Relaxed structures: Sr2MoO4

In Sr2MoO4, a fraction x of the Mo atoms was replaced by Cr. Every composition used one cell of 14 atoms with 2 of these sites, and the atoms and the lattice relaxed.

Sr2MoO4 (I4/mmm), relaxed in r2SCAN:
{"group": "I4/mmm", "cell": {"a": 3.9, "c": 12.891}, "sites": [["Mo", "2a", 0, 0, 0], ["O", "4c", 0, 0.5, 0], ["O", "4e", 0, 0, 0.1631], ["Sr", "4e", 0, 0, 0.3515]]}

Sr2MoO4 (I4/mmm), relaxed in HSE06:
{"group": "I4/mmm", "cell": {"a": 3.876, "c": 12.905}, "sites": [["Mo", "2a", 0, 0, 0], ["O", "4c", 0, 0.5, 0], ["O", "4e", 0, 0, 0.1627], ["Sr", "4e", 0, 0, 0.3509]]}

Sr4CrMoO8 (Cmmm), spin-polarized, relaxed in PBEsol (doubtful):
{"group": "Cmmm", "cell": {"a": 5.427, "b": 12.584, "c": 5.43}, "sites": [["Cr", "2a", 0, 0, 0], ["Mo", "2c", 0, 0.5, 0.5], ["O", "4i", 0, 0.1604, 0], ["O", "4j", 0, 0.3398, 0.5], ["O", "8o", 0.2489, 0, 0.249], ["Sr", "4i", 0, 0.3522, 0], ["Sr", "4j", 0, 0.1449, 0.5]]}

Sr2CrO4 (I4/mmm), spin-polarized, relaxed in r2SCAN:
{"group": "I4/mmm", "cell": {"a": 3.773, "c": 12.64}, "sites": [["Cr", "2a", 0, 0, 0], ["O", "4c", 0, 0.5, 0], ["O", "4e", 0, 0, 0.1566], ["Sr", "4e", 0, 0, 0.354]]}

Sr2CrO4 (I4/mmm), spin-polarized, relaxed in HSE06:
{"group": "I4/mmm", "cell": {"a": 3.759, "c": 12.694}, "sites": [["Cr", "2a", 0, 0, 0], ["O", "4c", 0, 0.5, 0], ["O", "4e", 0, 0, 0.1562], ["Sr", "4e", 0, 0, 0.3524]]}
